Relaxed structures: Sc2W2C3

Films of Sc2W2C3 were cut with (001) or (110) faces. Each has the bulk's composition, and bare surfaces. Indices refer to the conventional cell of the ordered crystal (C2/m). The in-plane lattice was held at the bulk's, and all atoms relaxed.

Sc2W2C3 (C2/m), relaxed in PBEsol:
{"group": "C2/m", "cell": {"a": 10.837, "b": 3.155, "c": 5.405, "beta": 107.2}, "sites": [["C", "2a", 0, 0, 0], ["C", "4i", 0.2477, 0, 0.7454], ["Sc", "4i", 0.1167, 0.5, 0.8445], ["W", "4i", 0.1462, 0, 0.3381]]}

The (001) surface of Sc2W2C3 (C2/m), 10.3 Å film, relaxed in r2SCAN:
14
Lattice="5.711 0.003 0 -0.8891 3.0572 0 0 0 21.6533" pbc="T T F"
W 2.535 0.735 6.594
C 3.271 2.607 6.794
Sc -0.411 1.536 7.448
C 1.555 0.45 8.219
Sc 2.559 2.4 9.117
C 4.547 1.321 9.561
W 0.528 0.151 10.001
W 4.132 1.2 11.653
C 0.113 0.031 12.092
Sc 1.212 2.008 12.536
C 3.104 0.901 13.434
Sc 4.182 2.872 14.206
C 0.5 1.801 14.859
W 2.125 0.616 15.059

The (001) surface of Sc2W2C3 (C2/m), 10.3 Å film, relaxed in PBEsol:
14
Lattice="5.6435 -0.0017 0 -0.8812 3.0299 0 0 0 21.6533" pbc="T T F"
W 2.531 0.734 6.595
C 3.276 2.594 6.813
Sc -0.372 1.533 7.478
C 1.564 0.452 8.231
Sc 2.55 2.383 9.107
C 4.507 1.309 9.563
W 0.553 0.159 10.014
W 4.05 1.176 11.639
C 0.097 0.026 12.09
Sc 1.172 1.982 12.546
C 3.04 0.883 13.422
Sc 4.095 2.832 14.175
C 0.446 1.771 14.841
W 2.072 0.601 15.058

The (110) surface of Sc2W2C3 (C2/m), 9.1 Å film, relaxed in r2SCAN:
21
Lattice="5.4566 -0.043 0 -1.6612 5.4642 0 0 0 21.3503" pbc="T T F"
Sc -0.501 4.678 6.594
C 3.099 3.466 6.928
W 1.428 2.42 7.421
C 0.054 0.901 7.523
W 2.452 4.936 8.117
C 0.526 3.943 8.387
Sc 4.192 2.462 8.744
Sc 1.279 0.223 9.547
C 3.226 4.305 9.906
W 1.322 3.297 10.219
C -0.015 1.85 10.675
W 4.104 0.359 11.132
C 0.539 4.815 11.444
Sc 4.147 3.433 11.803
Sc 1.235 1.194 12.606
C 3.239 5.177 12.964
W 1.313 4.184 13.233
C -0.084 2.798 13.827
W 3.998 1.236 13.929
C 2.328 0.19 14.423
Sc -1.191 4.486 14.756

The (110) surface of Sc2W2C3 (C2/m), 9.1 Å film, relaxed in PBEsol:
21
Lattice="5.4051 0.0002 0 -1.6026 5.4112 0 0 0 21.3503" pbc="T T F"
Sc -0.441 4.651 6.624
C 3.123 3.478 6.941
C 0.066 0.904 7.541
W 1.492 2.372 7.473
W 2.446 4.94 8.116
C 0.56 3.908 8.41
Sc 4.201 2.493 8.761
Sc 1.241 0.217 9.564
C 3.228 4.303 9.909
W 1.365 3.263 10.222
C 0 1.836 10.675
W 4.039 0.409 11.129
C 0.574 4.78 11.441
Sc 4.163 3.455 11.786
Sc 1.204 1.179 12.59
C 3.242 5.176 12.94
W 1.356 4.143 13.234
C -0.067 2.768 13.809
W 3.912 1.3 13.877
C 2.282 0.194 14.41
Sc -1.162 4.432 14.727
